Crystal record: Cu2ReMoO6 (R-3)

This crystal was modelled from Li2ReMoO6 (R-3; itself made from LiNbO3 by substitution) by replacing Li by Cu.

How was it computed?
Structure relaxed by PBE in the program Quantum ESPRESSO. Relaxed separately: the machine-learned potential MACE-MPA-0.

Computing times, on virtual CPUs of a shared server
Method | k-points | One run
PBE (Quantum ESPRESSO) | 7×7×7 | 2.5 min on 8 CPUs
rSCAN (VASP) | 7×7×7 | not given
MACE-MPA-0 | n/a | under 1 s on 1 CPU
One run is the wall time to compute the 10-atom cell from scratch, at fixed geometry with those k-points, plus any analysis of its bands, orbitals and charges, which differs between methods.

The density of states is a broadened average over interpolated bands, and can be 20% or more from the value at the Fermi level itself.

Where are the atoms?
The crystal is trigonal, R-3 (No. 148, hexagonal axes), with a = 5.137 Å, c = 14.112 Å. Its sites are Cu 6c (0, 0, 0.2471); O 18f (0.3879, 0.0030, 0.2507); Mo 3b (0, 0, 1/2); Re 3a (0, 0, 0).

What does the calculation predict?
Formation energy (eV/atom): PBE gives −1.197
Volume per atom (Å³): PBE gives 10.75, MACE-MPA-0 gives 11.22
Bulk modulus (GPa): MACE-MPA-0 gives 166
Density of states at E_F (states/eV per atom): PBE gives 0.56

It has no band gap in PBE, and the states at the Fermi level are mainly Re d and Mo d.

What is known of its stability?
At 0 K, MACE-MPA-0 finds no imaginary vibration in a supercell of 80 atoms.